Relaxed structures: CaMoO4

In CaMoO4, a fraction x of the Ca atoms was replaced by Mg. Every composition used one cell of 12 atoms with 2 of these sites, and the atoms and the lattice relaxed.

CaMoO4 (P4/nbm), relaxed in PBEsol (Quantum ESPRESSO):
{"group": "P4/nbm", "origin": 2, "cell": {"a": 5.524, "c": 4.934}, "sites": [["Ca", "2a", 0.25, 0.25, 0], ["Mo", "2d", 0.25, 0.75, 0.5], ["O", "8m", 0.0746, 0.5746, 0.268]]}

CaMoO4 (P4/nbm), relaxed in SCAN+rVV10 (VASP):
{"group": "P4/nbm", "origin": 2, "cell": {"a": 5.536, "c": 4.949}, "sites": [["Ca", "2a", 0.25, 0.25, 0], ["Mo", "2d", 0.25, 0.75, 0.5], ["O", "8m", 0.0751, 0.5751, 0.2688]]}

CaMoO4 (P4/nbm), relaxed in WC (SIESTA):
{"group": "P4/nbm", "origin": 2, "cell": {"a": 5.515, "c": 4.949}, "sites": [["Ca", "2a", 0.25, 0.25, 0], ["Mo", "2d", 0.25, 0.75, 0.5], ["O", "8m", 0.073, 0.573, 0.2675]]}

CaMgMo2O8 (P422), unstable to distortion according to a learned potential, relaxed in PBEsol (Quantum ESPRESSO):
{"group": "P422", "cell": {"a": 5.342, "c": 4.861}, "sites": [["Ca", "1a", 0, 0, 0], ["Mg", "1c", 0.5, 0.5, 0], ["Mo", "2f", 0, 0.5, 0.5], ["O", "8p", 0.187, 0.3253, 0.262]]}

CaMgMo2O8 (P422), unstable to distortion according to a learned potential, relaxed in r2SCAN (VASP):
{"group": "P422", "cell": {"a": 5.38, "c": 4.87}, "sites": [["Ca", "1a", 0, 0, 0], ["Mg", "1c", 0.5, 0.5, 0], ["Mo", "2f", 0, 0.5, 0.5], ["O", "8p", 0.1863, 0.3273, 0.2622]]}

CaMgMo2O8 (P422), unstable to distortion according to a learned potential, relaxed in SCAN+rVV10 (VASP):
{"group": "P422", "cell": {"a": 5.343, "c": 4.858}, "sites": [["Ca", "1a", 0, 0, 0], ["Mg", "1c", 0.5, 0.5, 0], ["Mo", "2f", 0, 0.5, 0.5], ["O", "8p", 0.1877, 0.3265, 0.2618]]}

CaMgMo2O8 (P422), unstable to distortion according to a learned potential, relaxed in WC (SIESTA):
{"group": "P422", "cell": {"a": 5.345, "c": 4.88}, "sites": [["Ca", "1a", 0, 0, 0], ["Mg", "1c", 0.5, 0.5, 0], ["Mo", "2f", 0, 0.5, 0.5], ["O", "8p", 0.1882, 0.3238, 0.2617]]}

MgMoO4 (P4/nbm), unstable to distortion according to a learned potential, relaxed in HSE06 (VASP):
{"group": "P4/nbm", "origin": 2, "cell": {"a": 5.192, "c": 4.768}, "sites": [["Mg", "2a", 0.25, 0.25, 0], ["Mo", "2d", 0.25, 0.75, 0.5], ["O", "8m", 0.066, 0.566, 0.2567]]}

MgMoO4 (P4/nbm), unstable to distortion according to a learned potential, relaxed in PBEsol (Quantum ESPRESSO):
{"group": "P4/nbm", "origin": 2, "cell": {"a": 5.156, "c": 4.783}, "sites": [["Mg", "2a", 0.25, 0.25, 0], ["Mo", "2d", 0.25, 0.75, 0.5], ["O", "8m", 0.0628, 0.5628, 0.2557]]}

MgMoO4 (P4/nbm), unstable to distortion according to a learned potential, relaxed in SCAN+rVV10 (VASP):
{"group": "P4/nbm", "origin": 2, "cell": {"a": 5.139, "c": 4.767}, "sites": [["Mg", "2a", 0.25, 0.25, 0], ["Mo", "2d", 0.25, 0.75, 0.5], ["O", "8m", 0.0625, 0.5625, 0.2544]]}

MgMoO4 (P4/nbm), unstable to distortion according to a learned potential, relaxed in WC (SIESTA):
{"group": "P4/nbm", "origin": 2, "cell": {"a": 5.173, "c": 4.803}, "sites": [["Mg", "2a", 0.25, 0.25, 0], ["Mo", "2d", 0.25, 0.75, 0.5], ["O", "8m", 0.0618, 0.5618, 0.2554]]}
